Computed properties of HgZnC2O6 (R-3)

The starting structure is that of MgCdC2O6 (R-3), with Mg replaced by Zn and Cd replaced by Hg.

VASP relaxed the cell in PBE, with PBE PAW potentials (C, O, Zn, Hg), a 520 eV cutoff, Gaussian smearing of 0.1 eV. That geometry also served for the hybrid HSE06@PBE (GPAW) and r2SCAN+D4 (VASP). A copy was also relaxed with the machine-learned potential MACE-MPA-0.

Computing times, on virtual CPUs of a shared server
Method | k-points | One run
PBE (VASP) | 8×8×8 | not given
r2SCAN+D4 (VASP) | 8×8×8 | not given
HSE06@PBE (GPAW) | 4×4×4 | 7.3 min on 4 CPUs
MACE-MPA-0 | n/a | under 1 s on 1 CPU
One run is the wall time to compute the 10-atom cell from scratch, at fixed geometry with those k-points, plus any analysis of its bands, orbitals and charges, which differs between methods.

Spin-orbit coupling is left out of the properties listed below, though the crystal holds Hg. The formation energy's elemental references include diamond-cubic C.

data_HgZnC2O6
_symmetry_space_group_name_H-M 'R-3'
_symmetry_Int_Tables_number 148
_cell_length_a 4.903
_cell_length_b 4.903
_cell_length_c 16.245
_cell_angle_alpha 90
_cell_angle_beta 90
_cell_angle_gamma 120
loop_
_atom_site_label
_atom_site_fract_x
_atom_site_fract_y
_atom_site_fract_z
C1 0 0 0.2427
O1 0.4188 0.0541 0.0898
Zn1 0 0 0.5
Hg1 0 0 0

Zn has 6 O at 2.13 Å; Hg has 6 O at 2.42 Å; C has 3 O at 1.30 Å.

Property | Method and value
Band gap (eV) | PBE gives 1.67, HSE06@PBE gives 3.45, r2SCAN+D4 gives 2.08
Formation energy (eV/atom) | PBE gives −1.195, MACE-MPA-0 gives −1.341
Volume per atom (Å³) | PBE gives 11.27, MACE-MPA-0 gives 11.24
Bulk modulus (GPa) | MACE-MPA-0 gives 100
Harmonic-mean electron mass (m_e) | PBE gives 0.725
Harmonic-mean hole mass (m_e) | PBE gives 1.83

In PBE the gap is indirect; the valence edge is mainly O p; the conduction edge is mainly Hg s and O s.

At 0 K, MACE-MPA-0 finds no imaginary vibration in a supercell of 80 atoms.